Relaxed structures: Ni2Cu4Al

Biaxial strain was applied to Ni2Cu4Al in the (0001) plane. Positive strain is tensile. The atoms and the rest of the lattice relaxed, so that the only stress is the imposed one.

Ni2Cu4Al (R3m), spin-polarized, relaxed in PBEsol:
{"group": "R3m", "cell": {"a": 2.561, "c": 42.353}, "sites": [["Al", "3a", 0, 0, 0.2833], ["Cu", "3a", 0, 0, 0.1442], ["Cu", "3a", 0, 0, 0.4295], ["Cu", "3a", 0, 0, 0.7147], ["Cu", "3a", 0, 0, 0.9995], ["Ni", "3a", 0, 0, 0.571], ["Ni", "3a", 0, 0, 0.8577]]}

Ni2Cu4Al (R3m), -0.8% biaxial strain in the (0001) plane, spin-polarized, relaxed in PBEsol:
{"group": "R3m", "cell": {"a": 2.54, "c": 42.57}, "sites": [["Al", "3a", 0, 0, 0.7167], ["Cu", "3a", 0, 0, 0.0005], ["Cu", "3a", 0, 0, 0.2853], ["Cu", "3a", 0, 0, 0.5705], ["Cu", "3a", 0, 0, 0.8558], ["Ni", "3a", 0, 0, 0.1422], ["Ni", "3a", 0, 0, 0.4289]]}

Ni2Cu4Al (R3m), -1.6% biaxial strain in the (0001) plane, spin-polarized, relaxed in PBEsol:
{"group": "R3m", "cell": {"a": 2.52, "c": 42.789}, "sites": [["Al", "3a", 0, 0, 0.7167], ["Cu", "3a", 0, 0, 0.0005], ["Cu", "3a", 0, 0, 0.2854], ["Cu", "3a", 0, 0, 0.5705], ["Cu", "3a", 0, 0, 0.8558], ["Ni", "3a", 0, 0, 0.1422], ["Ni", "3a", 0, 0, 0.4289]]}

Ni2Cu4Al (R3m), -2.4% biaxial strain in the (0001) plane, spin-polarized, relaxed in PBEsol:
{"group": "R3m", "cell": {"a": 2.499, "c": 43.009}, "sites": [["Al", "3a", 0, 0, 0.2833], ["Cu", "3a", 0, 0, 0.1442], ["Cu", "3a", 0, 0, 0.4295], ["Cu", "3a", 0, 0, 0.7146], ["Cu", "3a", 0, 0, 0.9995], ["Ni", "3a", 0, 0, 0.5711], ["Ni", "3a", 0, 0, 0.8578]]}

Ni2Cu4Al (R3m), -2.4% biaxial strain in the (0001) plane, other dimensions held, spin-polarized, relaxed in PBEsol:
{"group": "R3m", "cell": {"a": 2.499, "c": 42.352}, "sites": [["Al", "3a", 0, 0, 0.2835], ["Cu", "3a", 0, 0, 0.1441], ["Cu", "3a", 0, 0, 0.4294], ["Cu", "3a", 0, 0, 0.7146], ["Cu", "3a", 0, 0, 0.9995], ["Ni", "3a", 0, 0, 0.5711], ["Ni", "3a", 0, 0, 0.8577]]}
